Pd3PtGe2Si2 (Cm)

Pd3PtGe2Si2 was derived from Ni2GeSi (Cm; itself made from NiSi by substitution) by replacing Ni by Pd, then replacing 25% of the Pd by Pt in an ordered pattern.

How was it computed?
The geometry is from LDA (420 eV cutoff) under symmetry constraints. Values from the machine-learned potential MACE-MPA-0 follow a separate relaxation.

Computing times, on virtual CPUs of a shared Intel Xeon (Granite Rapids) server
Method | k-points | One run
LDA | 5×5×5 | 5.6 min on 1 CPU
r2SCAN | 5×5×5 | 6.5 min on 1 CPU
MACE-MPA-0 | n/a | under 1 s on 1 CPU
One run is the wall time to compute the 16-atom cell from scratch, at fixed geometry with those k-points, plus any analysis of its bands, orbitals and charges, which differs between methods.

The density of states is a broadened average over interpolated bands, and can be 20% or more from the value at the Fermi level itself.

Where are the atoms?
The crystal is monoclinic (Cm). Its primitive cell in extended XYZ format, in Å:
16
Lattice="6.0528 -3.5301 -0.0123 6.0528 3.5301 -0.0123 -0.0114 0 5.5977" pbc="T T T"
Si 4.116 0 1.004
Si 5.016 1.726 4.566
Si 5.016 -1.726 4.566
Si 8.084 0 3.819
Pd 3.397 1.78 2.789
Pd 8.75 -1.814 5.543
Pd 6.437 0 5.561
Pd 3.397 -1.78 2.789
Pd 11.668 0 2.851
Pd 8.75 1.814 5.543
Pt 5.664 0 2.838
Pt 0.269 0 5.588
Ge 1.972 0 3.795
Ge 7.069 1.789 1.76
Ge 10.055 0 1.007
Ge 7.069 -1.789 1.76

What does the calculation predict?
Property | LDA | MACE-MPA-0
Formation energy (eV/atom) | −0.590 | −0.523
Volume per atom (Å³) | 14.95 | 15.67
Bulk modulus (GPa) | n/a | 135
Density of states within 0.4 eV of E_F (states/eV per atom) | 0.26 | n/a

It has no band gap in LDA.

What is known of its stability?
At 0 K, MACE-MPA-0 finds no imaginary vibration in a supercell of 32 atoms. Its LDA energy of mixing from Pd2GeSi and Pt2GeSi in the Cm structure is −9 meV/atom.